Relaxed structures: SrCu2O3

In SrCu2O3, a fraction x of the Sr atoms was replaced by Cd. Every composition used one cell of 12 atoms with 2 of these sites, and the atoms and the lattice relaxed.

SrCdCu4O6 (Pmm2), relaxed in PBEsol:
{"group": "Pmm2", "cell": {"a": 3.956, "b": 10.631, "c": 3.55}, "sites": [["Cd", "1a", 0, 0, 0.1105], ["Cu", "2g", 0, 0.326, 0.3908], ["Cu", "2h", 0.5, 0.1553, 0.598], ["O", "1b", 0, 0.5, 0.295], ["O", "1c", 0.5, 0, 0.8433], ["O", "2g", 0, 0.1565, 0.5546], ["O", "2h", 0.5, 0.3186, 0.3972], ["Sr", "1d", 0.5, 0.5, 0.8702]]}

SrCdCu4O6 (Pmm2), relaxed in HSE06:
{"group": "Pmm2", "cell": {"a": 3.99, "b": 10.659, "c": 3.579}, "sites": [["Cd", "1a", 0, 0, 0.101], ["Cu", "2g", 0, 0.3256, 0.3929], ["Cu", "2h", 0.5, 0.1557, 0.597], ["O", "1b", 0, 0.5, 0.2984], ["O", "1c", 0.5, 0, 0.8415], ["O", "2g", 0, 0.1562, 0.5521], ["O", "2h", 0.5, 0.3191, 0.3993], ["Sr", "1d", 0.5, 0.5, 0.8764]]}

CdCu2O3 (Pmmn), relaxed in HSE06:
{"group": "Pmmn", "origin": 2, "cell": {"a": 3.997, "b": 9.9, "c": 3.629}, "sites": [["Cd", "2a", 0.25, 0.25, 0.8396], ["Cu", "4e", 0.25, 0.5863, 0.6484], ["O", "2b", 0.25, 0.75, 0.9133], ["O", "4e", 0.25, 0.0809, 0.3964]]}
